Relaxed structures: Ga3N2P

Films of Ga3N2P with (100) faces were cut to different thicknesses. Each has the bulk's composition, and bare surfaces. Indices refer to the conventional cell of the ordered crystal (C2). On the cubic axes of the simpler crystal in which N and P aren't told apart, (100) is of the type {110}. The in-plane lattice was held at the bulk's, and all atoms relaxed.

Ga3N2P (C2), relaxed in r2SCAN (VASP):
{"group": "C2", "cell": {"a": 10.724, "b": 4.802, "c": 6.847, "beta": 108.42}, "sites": [["Ga", "2a", 0, 0.2597, 0], ["Ga", "2b", 0, 0.3454, 0.5], ["Ga", "4c", 0.1438, 0.8279, 0.7918], ["Ga", "4c", 0.1707, 0.8666, 0.3579], ["N", "4c", 0.007, 0.0845, 0.2736], ["N", "4c", 0.161, 0.5886, 0.5688], ["P", "4c", 0.1665, 0.5799, 0.0878]]}

Ga3N2P (C2), relaxed in PBEsol (Quantum ESPRESSO):
{"group": "C2", "cell": {"a": 10.683, "b": 4.792, "c": 6.836, "beta": 108.26}, "sites": [["Ga", "2a", 0, 0.2565, 0], ["Ga", "2b", 0, 0.3461, 0.5], ["Ga", "4c", 0.1434, 0.8279, 0.7907], ["Ga", "4c", 0.171, 0.8673, 0.3581], ["N", "4c", 0.007, 0.0849, 0.2742], ["N", "4c", 0.161, 0.5885, 0.5681], ["P", "4c", 0.1661, 0.5801, 0.087]]}

Ga3N2P (C2), relaxed in HSE06 (VASP):
{"group": "C2", "cell": {"a": 10.704, "b": 4.801, "c": 6.843, "beta": 108.31}, "sites": [["Ga", "2a", 0, 0.2578, 0], ["Ga", "2b", 0, 0.3454, 0.5], ["Ga", "4c", 0.1433, 0.8279, 0.7909], ["Ga", "4c", 0.1708, 0.8673, 0.3583], ["N", "4c", 0.0071, 0.0843, 0.2738], ["N", "4c", 0.1609, 0.5889, 0.5687], ["P", "4c", 0.1664, 0.58, 0.0876]]}

The (100) surface of Ga3N2P (C2), 5.1 Å film, relaxed in r2SCAN (VASP):
12
Lattice="4.8024 0 0 0 6.8466 0 0 0 16.467" pbc="T T F"
P 0.35 5.171 6.099
N 0.546 1.748 6.71
Ga 1.499 0.154 6.826
Ga 1.499 3.341 6.826
N 2.903 0.082 8.233
Ga 4.088 1.748 8.233
N 2.903 3.414 8.233
Ga 3.93 5.171 8.233
Ga 1.499 0.154 9.641
Ga 1.499 3.341 9.641
N 0.546 1.748 9.757
P 0.35 5.171 10.368

The (100) surface of Ga3N2P (C2), 5.1 Å film, relaxed in PBEsol (Quantum ESPRESSO):
12
Lattice="4.7924 0 0 0 6.8358 0 0 0 16.467" pbc="T T F"
P 0.338 5.163 6.089
N 0.544 1.745 6.707
Ga 1.495 0.151 6.833
Ga 1.495 3.339 6.833
N 2.904 0.08 8.233
Ga 4.081 1.745 8.233
N 2.904 3.41 8.233
Ga 3.93 5.163 8.233
Ga 1.495 0.151 9.634
Ga 1.495 3.339 9.634
N 0.544 1.745 9.76
P 0.338 5.163 10.378

The (100) surface of Ga3N2P (C2), 5.1 Å film, relaxed in HSE06 (VASP):
12
Lattice="4.8002 0 0 0 6.8429 0 0 0 16.467" pbc="T T F"
P 0.35 5.168 6.104
N 0.555 1.747 6.718
Ga 1.499 0.158 6.83
Ga 1.499 3.336 6.83
N 2.898 0.083 8.233
Ga 4.087 1.747 8.233
N 2.898 3.411 8.233
Ga 3.914 5.168 8.233
Ga 1.499 0.158 9.637
Ga 1.499 3.336 9.637
N 0.555 1.747 9.749
P 0.35 5.168 10.363

The (100) surface of Ga3N2P (C2), 10.1 Å film, relaxed in r2SCAN (VASP):
24
Lattice="4.8024 0 0 0 6.8466 0 0 0 21.5374" pbc="T T F"
P 0.352 5.198 6.015
N 0.495 1.763 6.82
Ga 1.418 0.162 6.941
Ga 1.422 3.364 6.873
Ga 3.796 5.193 8.011
N 2.866 0.13 8.229
N 2.855 3.392 8.187
Ga 4.044 1.748 8.254
Ga 1.633 3.279 9.79
P 0.431 5.223 9.818
Ga 1.824 0.195 9.941
N 0.476 1.683 9.921
N 2.877 0.138 11.616
Ga 4.225 1.626 11.597
P 2.832 3.444 11.719
Ga 4.034 5.388 11.747
Ga 1.642 0.072 13.284
N 0.464 1.69 13.308
N 0.454 5.275 13.351
Ga 1.395 3.474 13.526
Ga 3.819 1.658 14.596
N 2.897 0.057 14.718
Ga 3.823 5.303 14.664
P 2.753 3.469 15.522

The (100) surface of Ga3N2P (C2), 10.1 Å film, relaxed in PBEsol (Quantum ESPRESSO):
24
Lattice="4.7924 0 0 0 6.8358 0 0 0 21.5374" pbc="T T F"
P 0.341 5.188 6.013
N 0.493 1.758 6.823
Ga 1.416 3.36 6.887
Ga 1.41 0.155 6.959
Ga 3.784 5.182 8.015
N 2.863 0.129 8.234
N 2.854 3.384 8.19
Ga 4.037 1.743 8.259
Ga 1.632 3.268 9.787
P 0.432 5.213 9.818
Ga 1.827 0.194 9.944
N 0.477 1.676 9.92
N 2.873 0.142 11.617
Ga 4.223 1.623 11.593
P 2.828 3.44 11.72
Ga 4.028 5.386 11.75
Ga 1.64 0.074 13.279
N 0.467 1.689 13.303
N 0.458 5.269 13.347
Ga 1.387 3.471 13.522
Ga 3.806 1.662 14.579
N 2.889 0.06 14.715
Ga 3.812 5.293 14.65
P 2.737 3.465 15.525

The (100) surface of Ga3N2P (C2), 10.1 Å film, relaxed in HSE06 (VASP):
24
Lattice="4.8002 0 0 0 6.8429 0 0 0 21.5374" pbc="T T F"
P 0.354 5.196 6.019
N 0.504 1.761 6.832
Ga 1.422 3.358 6.878
Ga 1.418 0.164 6.951
Ga 3.782 5.188 8.013
N 2.863 0.131 8.233
N 2.85 3.388 8.187
Ga 4.042 1.746 8.252
Ga 1.631 3.271 9.788
P 0.43 5.219 9.816
Ga 1.827 0.197 9.945
N 0.477 1.68 9.922
N 2.877 0.139 11.615
Ga 4.228 1.623 11.592
P 2.83 3.443 11.722
Ga 4.032 5.391 11.749
Ga 1.642 0.073 13.285
N 0.463 1.688 13.305
N 0.45 5.274 13.35
Ga 1.382 3.474 13.524
Ga 3.818 1.655 14.586
N 2.904 0.058 14.706
Ga 3.822 5.304 14.659
P 2.754 3.467 15.518

The (100) surface of Ga3N2P (C2), 15.2 Å film, relaxed in r2SCAN (VASP):
36
Lattice="4.8024 0 0 0 6.8466 0 0 0 26.6078" pbc="T T F"
P 0.33 5.217 6.009
N 0.479 1.766 6.809
Ga 1.404 3.369 6.834
Ga 1.407 0.168 6.946
Ga 3.78 5.2 8.012
N 2.839 3.398 8.141
N 2.845 0.136 8.249
Ga 4.027 1.751 8.245
Ga 1.612 3.277 9.73
P 0.402 5.22 9.833
N 0.456 1.68 9.913
Ga 1.795 0.189 9.96
Ga 4.209 1.611 11.602
P 2.831 3.447 11.631
N 2.862 0.14 11.663
Ga 4.013 5.402 11.789
Ga 1.698 0.072 13.304
N 0.441 1.644 13.279
Ga 1.276 3.496 13.304
N 0.441 5.347 13.329
Ga 4.013 1.589 14.819
N 2.862 0.005 14.945
P 2.831 3.545 14.976
Ga 4.209 5.38 15.005
Ga 1.795 6.802 16.648
N 0.456 5.312 16.695
P 0.402 1.771 16.775
Ga 1.612 3.714 16.878
N 2.845 0.009 18.359
Ga 4.027 5.24 18.363
N 2.839 3.593 18.466
Ga 3.78 1.791 18.596
Ga 1.407 6.823 19.661
Ga 1.404 3.622 19.774
N 0.479 5.226 19.799
P 0.33 1.775 20.598

The (100) surface of Ga3N2P (C2), 15.2 Å film, relaxed in PBEsol (Quantum ESPRESSO):
36
Lattice="4.7924 0 0 0 6.8358 0 0 0 26.6078" pbc="T T F"
P 0.318 5.201 6.014
N 0.476 1.754 6.821
Ga 1.394 3.36 6.859
Ga 1.397 0.155 6.974
Ga 3.77 5.184 8.023
N 2.837 3.385 8.152
N 2.843 0.128 8.262
Ga 4.018 1.742 8.257
Ga 1.613 3.261 9.738
P 0.404 5.204 9.841
N 0.457 1.669 9.92
Ga 1.797 0.185 9.969
Ga 4.206 1.603 11.604
P 2.828 3.44 11.644
N 2.858 0.141 11.667
Ga 4.006 5.397 11.796
Ga 1.698 0.072 13.304
N 0.443 1.637 13.279
Ga 1.256 3.49 13.304
N 0.443 5.343 13.329
Ga 4.006 1.583 14.812
N 2.858 0.004 14.941
P 2.828 3.541 14.964
Ga 4.206 5.378 15.004
Ga 1.797 6.795 16.639
N 0.457 5.311 16.688
P 0.404 1.776 16.767
Ga 1.613 3.719 16.87
N 2.843 0.016 18.346
Ga 4.018 5.239 18.351
N 2.837 3.595 18.455
Ga 3.77 1.796 18.584
Ga 1.397 6.826 19.634
Ga 1.394 3.62 19.749
N 0.476 5.226 19.787
P 0.318 1.779 20.594
